Computed properties of WVN2 (Pmma)

WVN2 was derived from WMoN2 (Pmma; itself made from MoN by substitution) by replacing Mo by V.

We optimised the atoms and lattice with plane-wave r2SCAN in VASP, keeping the symmetry. For comparison we relaxed it with PBE (Quantum ESPRESSO) and the machine-learned potential PET-OMat-S.

Computing times, on virtual CPUs of a shared server
Method | k-points | One run
r2SCAN (VASP) | 7×14×8 | not given
PBE (Quantum ESPRESSO) | 7×14×8 | 2.5 min on 8 CPUs
PET-OMat-S | n/a | under 1 s on 1 CPU
One run is the wall time to compute the 8-atom cell from scratch, at fixed geometry with those k-points, plus any analysis of its bands, orbitals and charges, which differs between methods.

The density of states is a broadened average over interpolated bands, and can be 20% or more from the value at the Fermi level itself.

The crystal is orthorhombic (Pmma). Its primitive cell in extended XYZ format, in Å:
8
Lattice="0 5.5489 0 2.8048 0 0 0 0 -4.8391" pbc="T T T"
N 1.402 1.387 -3.997
N 1.402 4.162 -0.842
N 0 1.387 -1.64
N 0 4.162 -3.199
V 1.402 0 -2.42
V 1.402 2.774 -2.42
W 0 0 0
W 0 2.774 0

At 0 K, PET-OMat-S finds it unstable, with imaginary vibration at the zone centre (down to 42i cm⁻¹).

Property | r2SCAN | PBE | PET-OMat-S
Formation energy (eV/atom) | −0.754 | −0.651 | −0.688
Volume per atom (Å³) | 9.41 | 9.49 | 9.54
Bulk modulus (GPa) | n/a | n/a | 339
Density of states at E_F (states/eV per atom) | 0.48 | 0.50 | n/a

It has no band gap in r2SCAN, and the states at the Fermi level are mainly V d and W d.